Crystal record: Ga2TeSe (P2/m)

This crystal was built from Ga2TeS (P2/m; itself made from GaS by substitution) by replacing S by Se.

Structure relaxed by HSE06+D3 in the program VASP. Relaxed separately: r2SCAN+D3(BJ) (VASP), the machine-learned potential PET-MAD-S 1.6+D3(BJ) and SCAN+rVV10 (VASP).

Computing times, on virtual CPUs of a shared Intel Xeon server
Method | k-points | One run
HSE06+D3 (VASP) | 3×4×2 | 6.8 min on 16 CPUs
r2SCAN+D3(BJ) (VASP) | 4×7×3 | 4.2 min on 1 CPU
SCAN+rVV10 (VASP) | 4×7×3 | 3.3 min on 2 CPUs
HSE12 (VASP) | 2×4×2 | 2 min on 12 CPUs
PET-MAD-S 1.6+D3(BJ) | n/a | under 1 s on 1 CPU
One run is the wall time to compute the 8-atom cell from scratch, at fixed geometry with those k-points, plus any analysis of its bands, orbitals and charges, which differs between methods. Semilocal runs correct the energies, forces and stresses of HSE06+D3 (VASP) for a coarse k-mesh, and a single run's time leaves them out.

Spin-orbit coupling is left out of the properties listed below, though the crystal holds Te. HSE06+D3 (VASP): In tests on layered crystals, this functional mostly had a layer's own lattice within 1%, but put the layers 2 to 3% too far apart. SCAN+rVV10 is the meta-GGA SCAN with nonlocal correlation for dispersion forces. SCAN+rVV10 typically makes a semiconductor's gap 0.8 eV too narrow. The HSE06+D3 k-mesh is coarse, which can put its gap about 0.05 eV off.

The crystal is monoclinic (P2/m). Its primitive cell in POSCAR format:
Ga2TeSe
1.0
6.785 0 0.0978
0 3.9404 0
-2.1205 0 8.3996
Se Ga Te
2 4 2
Direct
0.2541 0 0.7289
0.7459 0 0.2711
0.9639 0 0.8555
0.0361 0 0.1445
0.4534 0.5 0.8553
0.5466 0.5 0.1447
0.7469 0.5 0.698
0.2531 0.5 0.302

Property | HSE06+D3 | r2SCAN+D3(BJ) | PET-MAD-S 1.6+D3(BJ) | SCAN+rVV10
Band gap (eV) | 1.11 | 0.61 | n/a | 0.39
Formation energy (eV/atom) | n/a | −0.529 | −0.549 | −0.450
Volume per atom (Å³) | 28.17 | 27.59 | 27.39 | 27.51
Bulk modulus (GPa) | n/a | n/a | 29 | n/a
Harmonic-mean hole mass (m_e) | n/a | 0.25 | n/a | 0.19
Shear modulus (GPa) | n/a | n/a | 18 | n/a

In HSE06+D3 the gap is direct; the valence edge is mainly Te p and Se p. LDA in the program GPAW disagrees on the band gap, giving 0.00 eV. Rev-vdW-DF2 in the program VASP disagrees on the band gap, giving 0.04 eV.

At 0 K, rev-vdW-DF2 in the program VASP finds no imaginary vibration at the zone centre.